Crystal record: Hf3TiP4 (P-6m2)

This crystal was modelled from Hf3ZrP4 (P3m1) by replacing Zr by Ti, then rearranging the Ti and Hf atoms into a pattern of space group P-6m2.

The geometry is from r2SCAN (VASP, 450 eV cutoff) under symmetry constraints. Values from PBEsol (VASP) and the machine-learned potential PET-OMAD-S follow a separate relaxation.

Computing times, on virtual CPUs of a shared Intel Xeon server
Method | k-points | One run
r2SCAN (VASP) | 11×11×2 | not given
r2SCAN (GPAW) | 11×11×2 | 6.5 min on 8 CPUs
PBEsol (VASP) | 11×11×2 | not given
TM (VASP) | 11×11×2 | not given
PET-OMAD-S | n/a | under 1 s on 1 CPU
One run is the wall time to compute the 16-atom cell from scratch, at fixed geometry with those k-points, plus any analysis of its bands, orbitals and charges, which differs between methods.

The formation energy's elemental references include orthorhombic P. The density of states is a broadened average over interpolated bands, and can be 20% or more from the value at the Fermi level itself. The k-mesh alone can make changes of about 3% in the density of states, so its trend here is hardly resolved.

Hexagonal, P-6m2 (No. 187), with a = 3.625 Å, c = 24.326 Å
P 2i (2/3, 1/3, 0.2555), 1a (0, 0, 0), 1b (0, 0, 1/2), 2h (1/3, 2/3, 0.1279), 2h (1/3, 2/3, 0.3719)
Ti 2g (0, 0, 0.3191)
Hf 2g (0, 0, 0.1879), 2i (2/3, 1/3, 0.0681), 2i (2/3, 1/3, 0.4319)

Property | r2SCAN | PBEsol | PET-OMAD-S
Formation energy (eV/atom) | −1.405 | −1.346 | −1.345
Volume per atom (Å³) | 17.30 | 16.89 | 16.91
Bulk modulus (GPa) | n/a | n/a | 146
Density of states within 0.4 eV of E_F (states/eV per atom) | 0.31 | 0.30 | n/a

It has no band gap in r2SCAN, and the states at the Fermi level are mainly Hf d and Ti d.

At 0 K, PET-OMAD-S finds no imaginary vibration in a supercell of 64 atoms.